Crystal record: Co2Cr2O7 (Fdd2)

The starting structure is that of Cu2V2O7 (Fdd2), with V replaced by Co, and Cu replaced by Cr.

Method
VASP relaxed the atoms and the lattice in PBE+U, with PBE PAW potentials (O, Cr_pv, Co), a 520 eV cutoff, Gaussian smearing of 0.05 eV, U = 3.7 eV on Cr d, U = 3.32 eV on Co d and 4×4×4 k-points along the computed cell's own vectors. r2SCAN was run once at that geometry, with no U, from the same starting spins. Its potential for Cr has the 3p shell in the core. The spins are collinear and spin–orbit coupling is left out, so no moment has an orbital part. An atom's moment is the part within a sphere round it, so the atoms' moments needn't add up to the cell's. In a test, such moments on V to Ni lay typically 0.2 to 0.4 μB from measured ordered moments. In a test, a search of spin orders like the one below ended with antiparallel spins for three in four known antiferromagnets, and with parallel ones for seven in eight ferromagnets.

Computing times, on virtual CPUs of a shared Intel Xeon server
Method | k-points | Work | Runs | Total CPU time
PBE+U (VASP) | 4×4×4 | 1 cell of 22 atoms, relaxed | 32 | 32 h
r2SCAN (VASP) | 4×4×4 | 1 cell of 22 atoms, fixed geometry | 1 | 1.8 h
A total includes any relaxation, mostly from another method's geometry, and further runs for band edges, spin states, other properties or references, whose cells and meshes can differ.

The PBE+U formation energy is against the pure elements, each relaxed by the same method but with no U on Cr or Co. It includes the fitted corrections of Wang et al. (2021) that the Materials Project uses: −0.687 eV for each O, −1.999 eV for each Cr and −1.638 eV for each Co. In a test on known compounds, such values lay typically 0.05 eV per atom from measured enthalpies, and over 0.18 in one case of ten. It doesn't show whether the crystal is stable against other compounds.

Structure
The crystal is orthorhombic (Fdd2). Its 22-atom cell in POSCAR format:
Co2Cr2O7
1.0
4.3082 0 3.336
4.3082 0 -3.336
0 10.0059 3.336
O Cr Co
14 4 4
Direct
0.5637 0.9363 0.5
0.3137 0.6863 0
0.2858 0.4121 0.7074
0.2953 0.0068 0.2926
0.8379 0.9642 0.2074
0.2432 0.9547 0.7926
0.8408 0.1274 0.7177
0.5903 0.4414 0.2823
0.5526 0.0964 0.0234
0.927 0.424 0.9766
0.1536 0.6974 0.5234
0.826 0.323 0.4766
0.8086 0.6597 0.7823
0.1226 0.4092 0.2177
0.073 0.7665 0.6989
0.9324 0.2281 0.3011
0.4835 0.177 0.1989
0.0219 0.3176 0.8011
0.6317 0.2 0.5924
0.3924 0.7759 0.4076
0.05 0.6183 0.0924
0.4741 0.8576 0.9076

Spin moments in μB, in the same order of atoms:
PBE+U: 0.00 0.00 0.11 −0.11 0.11 −0.11 0.11 −0.11 −0.25 0.25 −0.25 0.25 −0.11 0.11 1.96 −1.96 1.96 −1.96 2.86 −2.86 2.86 −2.86
r2SCAN: 0.00 0.00 0.12 −0.12 0.12 −0.12 0.12 −0.12 −0.27 0.27 −0.27 0.27 −0.12 0.12 1.82 −1.82 1.82 −1.82 2.73 −2.73 2.73 −2.73

Results
Property | Method and value
Net spin moment of the 22-atom cell | PBE+U gives 0.00 μB, r2SCAN gives 0.00 μB
Formation energy | PBE+U gives −1.580 eV/atom
Volume | PBE+U gives 13.07 Å³ per atom

In PBE+U the state given has antiparallel spins that cancel, and a gap at the computed k-points. Its spins started with sizes of 4 μB on Cr and 0.6 μB on Co. The crystal was first relaxed from a start with parallel spins, and two other patterns of signs were then tried at that geometry. The lower lay 2 meV per atom of Co or Cr below the first state, so it was relaxed in its turn and is the one given. The first had parallel spins, with a net moment of 20.00 μB for this cell. So small a difference leaves the true order open. The relaxation kept the symmetry of the atoms and their starting spins. Any distortions of under 0.02 Å were then averaged out.